Relaxed structures: LiVN2

In LiVN2, one Li atom in 8 was replaced by Zn or Hg. All runs used one cell of 32 atoms, in which the atoms and the lattice relaxed.

LiVN2 (I-42d), relaxed in PBEsol (our DFT code):
{"group": "I-42d", "cell": {"a": 4.615, "c": 8.362}, "sites": [["Li", "4a", 0, 0, 0], ["N", "8d", 0.1938, 0.75, 0.625], ["V", "4b", 0, 0, 0.5]]}

LiVN2 (I-42d), relaxed in r2SCAN+D3(BJ)-ATM (our DFT code):
{"group": "I-42d", "cell": {"a": 4.61, "c": 8.353}, "sites": [["Li", "4a", 0, 0, 0], ["N", "8d", 0.195, 0.75, 0.625], ["V", "4b", 0, 0, 0.5]]}

LiVN2 (I-42d), relaxed in HISS (our DFT code):
{"group": "I-42d", "cell": {"a": 4.622, "c": 8.254}, "sites": [["Li", "4a", 0, 0, 0], ["N", "8d", 0.1875, 0.75, 0.625], ["V", "4b", 0, 0, 0.5]]}

LiVN2 (I-42d), relaxed in HSE06 (our DFT code):
{"group": "I-42d", "cell": {"a": 4.63, "c": 8.314}, "sites": [["Li", "4a", 0, 0, 0], ["N", "8d", 0.1898, 0.75, 0.625], ["V", "4b", 0, 0, 0.5]]}

Zn substituting for Li in LiVN2 (I-42d), 1 in 8, relaxed in r2SCAN (our DFT code):
{"group": "I-4", "cell": {"a": 6.496, "c": 16.97}, "sites": [["Li", "2a", 0, 0, 0], ["Li", "2b", 0, 0, 0.5], ["Li", "2c", 0, 0.5, 0.25], ["Li", "8g", 0.2487, 0.7494, 0.124], ["N", "8g", 0.0249, 0.2299, 0.6894], ["N", "8g", 0.0274, 0.2213, 0.1871], ["N", "8g", 0.0277, 0.7221, 0.9381], ["N", "8g", 0.0285, 0.7235, 0.4368], ["V", "4e", 0, 0, 0.249], ["V", "4f", 0, 0.5, 0.0007], ["V", "8g", 0.2486, 0.7499, 0.8756], ["Zn", "2d", 0, 0.5, 0.75]]}

Zn substituting for Li in LiVN2 (I-42d), 1 in 8, relaxed in PBEsol (our DFT code):
{"group": "I-4", "cell": {"a": 6.467, "c": 16.943}, "sites": [["Li", "2a", 0, 0, 0], ["Li", "2b", 0, 0, 0.5], ["Li", "2c", 0, 0.5, 0.25], ["Li", "8g", 0.2487, 0.7497, 0.124], ["N", "8g", 0.0243, 0.2306, 0.6895], ["N", "8g", 0.027, 0.2218, 0.1872], ["N", "8g", 0.0272, 0.7227, 0.9381], ["N", "8g", 0.028, 0.7241, 0.4367], ["V", "4e", 0, 0, 0.2491], ["V", "4f", 0, 0.5, 0.0008], ["V", "8g", 0.2485, 0.7497, 0.8755], ["Zn", "2d", 0, 0.5, 0.75]]}

Zn substituting for Li in LiVN2 (I-42d), 1 in 8, relaxed in r2SCAN+D3(BJ)-ATM (our DFT code):
{"group": "I-4", "cell": {"a": 6.464, "c": 16.933}, "sites": [["Li", "2a", 0, 0, 0], ["Li", "2b", 0, 0, 0.5], ["Li", "2c", 0, 0.5, 0.25], ["Li", "8g", 0.2487, 0.7493, 0.1239], ["N", "8g", 0.0239, 0.2303, 0.6892], ["N", "8g", 0.0263, 0.2224, 0.1872], ["N", "8g", 0.0266, 0.7233, 0.938], ["N", "8g", 0.0274, 0.7245, 0.4369], ["V", "4e", 0, 0, 0.249], ["V", "4f", 0, 0.5, 0.0006], ["V", "8g", 0.2488, 0.7501, 0.8756], ["Zn", "2d", 0, 0.5, 0.75]]}

Zn substituting for Li in LiVN2 (I-42d), 1 in 8, relaxed in HSE06 (our DFT code):
{"group": "I-4", "cell": {"a": 6.488, "c": 16.874}, "sites": [["Li", "2a", 0, 0, 0], ["Li", "2b", 0, 0, 0.5], ["Li", "2c", 0, 0.5, 0.25], ["Li", "8g", 0.2486, 0.749, 0.1242], ["N", "8g", 0.0272, 0.2275, 0.6893], ["N", "8g", 0.0289, 0.7205, 0.938], ["N", "8g", 0.0292, 0.7219, 0.4368], ["N", "8g", 0.0298, 0.2206, 0.1874], ["V", "4e", 0, 0, 0.2489], ["V", "4f", 0, 0.5, 0.0007], ["V", "8g", 0.2489, 0.7502, 0.876], ["Zn", "2d", 0, 0.5, 0.75]]}

Hg substituting for Li in LiVN2 (I-42d), 1 in 8, spin-polarized, relaxed in r2SCAN (our DFT code):
{"group": "I-4", "cell": {"a": 6.611, "c": 16.965}, "sites": [["Hg", "2d", 0, 0.5, 0.75], ["Li", "2a", 0, 0, 0], ["Li", "2b", 0, 0, 0.5], ["Li", "2c", 0, 0.5, 0.25], ["Li", "8g", 0.2456, 0.7463, 0.1219], ["N", "8g", 0.0267, 0.2096, 0.6828], ["N", "8g", 0.0299, 0.7216, 0.9376], ["N", "8g", 0.0304, 0.2207, 0.1872], ["N", "8g", 0.0311, 0.7187, 0.4391], ["V", "4e", 0, 0, 0.2488], ["V", "4f", 0, 0.5, 0.5012], ["V", "8g", 0.2462, 0.2509, 0.1229]]}

Hg substituting for Li in LiVN2 (I-42d), 1 in 8, spin-polarized, relaxed in PBEsol (our DFT code):
{"group": "I-4", "cell": {"a": 6.567, "c": 16.971}, "sites": [["Hg", "2d", 0, 0.5, 0.75], ["Li", "2a", 0, 0, 0], ["Li", "2b", 0, 0, 0.5], ["Li", "2c", 0, 0.5, 0.25], ["Li", "8g", 0.2455, 0.7468, 0.1219], ["N", "8g", 0.0256, 0.2106, 0.683], ["N", "8g", 0.0293, 0.7223, 0.9377], ["N", "8g", 0.0294, 0.2213, 0.1872], ["N", "8g", 0.0306, 0.7196, 0.4389], ["V", "4e", 0, 0, 0.2486], ["V", "4f", 0, 0.5, 0.501], ["V", "8g", 0.2466, 0.2506, 0.123]]}

Hg substituting for Li in LiVN2 (I-42d), 1 in 8, spin-polarized, relaxed in r2SCAN+D3(BJ)-ATM (our DFT code):
{"group": "I-4", "cell": {"a": 6.577, "c": 16.927}, "sites": [["Hg", "2d", 0, 0.5, 0.75], ["Li", "2a", 0, 0, 0], ["Li", "2b", 0, 0, 0.5], ["Li", "2c", 0, 0.5, 0.25], ["Li", "8g", 0.2453, 0.7462, 0.1218], ["N", "8g", 0.0256, 0.2099, 0.6824], ["N", "8g", 0.0287, 0.7229, 0.9375], ["N", "8g", 0.0293, 0.2218, 0.1873], ["N", "8g", 0.0299, 0.7197, 0.4393], ["V", "4e", 0, 0, 0.2488], ["V", "4f", 0, 0.5, 0.5014], ["V", "8g", 0.2459, 0.2511, 0.1228]]}

Hg substituting for Li in LiVN2 (I-42d), 1 in 8, spin-polarized, relaxed in HSE06 (VASP):
{"group": "I-4", "cell": {"a": 6.602, "c": 16.883}, "sites": [["Hg", "2d", 0, 0.5, 0.75], ["Li", "2a", 0, 0, 0], ["Li", "2b", 0, 0, 0.5], ["Li", "2c", 0, 0.5, 0.25], ["Li", "8g", 0.2457, 0.746, 0.1219], ["N", "8g", 0.0287, 0.2085, 0.6829], ["N", "8g", 0.0309, 0.7203, 0.9376], ["N", "8g", 0.0321, 0.2196, 0.1872], ["N", "8g", 0.0323, 0.7173, 0.4392], ["V", "4e", 0, 0, 0.2488], ["V", "4f", 0, 0.5, 0.5013], ["V", "8g", 0.2461, 0.2509, 0.1227]]}
